Computed properties of Sr2Zn3HgAl4 (Amm2)

This crystal was derived from SrZn2Al2 (I4/mmm) by replacing 25% of the Zn by Hg in an ordered pattern.

The geometry is from r2SCAN (our DFT code, 500 eV cutoff) under symmetry constraints. Values from the hybrid HSE06 (our DFT code) and PBEsol (our DFT code) follow a separate relaxation.

Computing times, on virtual CPUs of a shared AMD EPYC server
Method | k-points | One run
r2SCAN (our DFT code) | 5×5×5 | 66 s on 1 CPU
r2SCAN (VASP) | 5×5×5 | not given
PBEsol (our DFT code) | 5×5×5 | 40 s on 1 CPU
SCAN (VASP) | 5×5×5 | not given
HSE06 (our DFT code) | 5×5×5 | 68 s on 4 CPUs
One run is the wall time to compute the 10-atom cell from scratch, at fixed geometry with those k-points, plus any analysis of its bands, orbitals and charges, which differs between methods.

HSE06 tends to make a metal's bands too wide and its moments too large, so a GGA is often nearer to measurement. The density of states is a broadened average over interpolated bands, and can be 20% or more from the value at the Fermi level itself.

The crystal is orthorhombic (Amm2). Its primitive cell in fractional coordinates:
a, b, c = 6.114, 6.075, 6.448 Å; α, β, γ = 118.1°, 90°, 90°
Al 0.7328 0.5066 0.4944
Al 0.2672 0.9878 0.4944
Al 0.7328 0.9878 0.4944
Al 0.2672 0.5066 0.4944
Hg 0 0.3825 0.765
Zn 0.5 0.8912 0.7825
Zn 0.5 0.1119 0.2238
Zn 0 0.623 0.2461
Sr 0 0.0032 0.0064
Sr 0.5 0.4993 0.9986

At 0 K, r2SCAN finds no imaginary vibration at the zone centre. Its r2SCAN energy of mixing from SrZn2Al2 and SrHg2Al2 in the I4/mmm structure is −7 meV/atom.

Formation energy (eV/atom): r2SCAN gives −0.342, HSE06 gives −0.299, PBEsol gives −0.317
Volume per atom (Å³): r2SCAN gives 21.13, HSE06 gives 21.59, PBEsol gives 20.68
Bulk modulus (GPa): PBEsol gives 63
Density of states within 0.4 eV of E_F (states/eV per atom): r2SCAN gives 0.34, HSE06 gives 0.31, PBEsol gives 0.37
Shear modulus (GPa): PBEsol gives 41
Debye temperature from elasticity (K): PBEsol gives 331

It has no band gap in r2SCAN. It has none in HSE06 either.